Relaxed structures: Ag2HgGeSeTe3

Films of Ag2HgGeSeTe3 with (010) faces were cut to different thicknesses. Each has the bulk's composition, and bare surfaces. Indices refer to the conventional cell of the ordered crystal (Cm). The in-plane lattice was held at the bulk's, and all atoms relaxed.

Ag2HgGeSeTe3 (Cm), relaxed in PBEsol:
{"group": "Cm", "cell": {"a": 8.779, "b": 8.85, "c": 7.495, "beta": 125.19}, "sites": [["Ag", "4b", 0.0093, 0.2337, 0.9985], ["Ge", "2a", 0.4917, 0.5, 0.5218], ["Hg", "2a", 0.4882, 0, 0.5107], ["Se", "2a", 0.3784, 0.5, 0.748], ["Te", "2a", 0.3598, 0, 0.7815], ["Te", "4b", 0.3844, 0.2664, 0.2598]]}

The (010) surface of Ag2HgGeSeTe3 (Cm), 4.4 Å film, relaxed in r2SCAN:
8
Lattice="7.6865 -0.0152 0 -2.4606 7.1851 0 0 0 17.1371" pbc="T T F"
Te 1.629 5.472 6.297
Ag 3.413 3.741 7.136
Te 1.31 0.454 8.569
Se 5.173 2.628 8.569
Hg 5.747 5.069 8.569
Ge 0.981 6.213 8.569
Ag 3.413 3.741 10.001
Te 1.629 5.472 10.84

The (010) surface of Ag2HgGeSeTe3 (Cm), 4.4 Å film, relaxed in PBEsol:
8
Lattice="7.5764 0.0011 0 -2.4104 7.0967 0 0 0 17.1371" pbc="T T F"
Te 1.606 5.388 6.292
Ag 3.389 3.712 7.15
Te 1.274 0.493 8.569
Se 5.111 2.593 8.569
Hg 5.683 5.036 8.569
Ge 0.973 6.138 8.569
Ag 3.389 3.712 9.987
Te 1.606 5.388 10.845

The (010) surface of Ag2HgGeSeTe3 (Cm), 8.9 Å film, relaxed in r2SCAN:
16
Lattice="7.6865 -0.0152 0 -2.4606 7.1851 0 0 0 21.5631" pbc="T T F"
Te 2.617 6.488 6.376
Ag 3.029 4.16 7.513
Te -1.337 6.565 8.013
Ge 3.703 0.016 8.383
Se 3.917 2.337 8.961
Hg -1.098 4.207 9.282
Te 2.343 5.964 10.487
Ag 5.046 6.655 10.506
Te -0.27 2.379 11.076
Ag 2.433 3.07 11.057
Hg 3.975 0.607 12.281
Se -1.156 5.937 12.602
Ge 6.316 3.601 13.18
Te 3.737 2.965 13.55
Ag 0.416 0.575 14.05
Te 0.004 2.903 15.187

The (010) surface of Ag2HgGeSeTe3 (Cm), 8.9 Å film, relaxed in PBEsol:
16
Lattice="7.5764 0.0011 0 -2.4104 7.0967 0 0 0 21.5631" pbc="T T F"
Te 2.801 6.412 6.585
Ag 3.146 4.15 7.807
Te -1.435 6.525 7.953
Ge 1.177 7.054 8.469
Se 3.923 2.263 9.165
Hg -1.255 4.149 9.217
Ag 4.946 6.654 10.467
Te 2.323 5.898 10.592
Te -0.26 2.349 10.971
Ag 2.363 3.105 11.096
Hg 3.738 0.602 12.346
Se -1.07 5.811 12.398
Ge 6.17 3.507 13.094
Te 3.558 2.977 13.61
Ag 0.563 0.601 13.757
Te 0.218 2.863 14.978

The (010) surface of Ag2HgGeSeTe3 (Cm), 13.3 Å film, relaxed in r2SCAN:
24
Lattice="7.6865 -0.0152 0 -2.4606 7.1851 0 0 0 25.9891" pbc="T T F"
Te 2.494 6.476 6.34
Ag 2.934 4.167 7.457
Te -1.314 6.713 8.184
Ge 3.773 0.084 8.424
Se 4.131 2.42 8.734
Hg -1.071 4.283 9.268
Ag 2.488 3.377 10.519
Te 2.386 6.163 10.582
Ag 5.131 6.703 10.706
Te -0.101 2.454 10.993
Hg 3.984 0.107 12.995
Te 3.814 2.942 12.995
Ge 6.34 3.64 12.995
Se -1.327 6.038 12.995
Te -0.101 2.454 14.996
Ag 5.131 6.703 15.283
Te 2.386 6.163 15.407
Ag 2.488 3.377 15.47
Hg -1.071 4.283 16.721
Se 4.131 2.42 17.255
Ge 3.773 0.084 17.565
Te -1.314 6.713 17.805
Ag 2.934 4.167 18.532
Te 2.494 6.476 19.649

The (010) surface of Ag2HgGeSeTe3 (Cm), 13.3 Å film, relaxed in PBEsol:
24
Lattice="7.5764 0.0011 0 -2.4104 7.0967 0 0 0 25.9891" pbc="T T F"
Te 2.771 6.577 6.455
Ag 3.078 4.229 7.452
Te -1.28 6.555 8.18
Ge 3.755 0.015 8.483
Se 3.942 2.416 8.84
Hg -1.375 4.05 9.193
Ag 2.387 3.42 10.633
Te 2.452 6.128 10.657
Ag 5.158 6.667 10.689
Te -0.091 2.407 10.967
Hg 3.685 0.031 12.995
Te 3.722 2.87 12.995
Ge 6.26 3.56 12.995
Se -1.329 5.991 12.995
Te -0.091 2.407 15.023
Te 2.452 6.128 15.332
Ag 5.158 6.667 15.3
Ag 2.387 3.42 15.356
Hg -1.375 4.05 16.796
Se 3.942 2.416 17.149
Ge 3.755 0.015 17.506
Te -1.28 6.555 17.81
Ag 3.078 4.229 18.537
Te 2.771 6.577 19.534
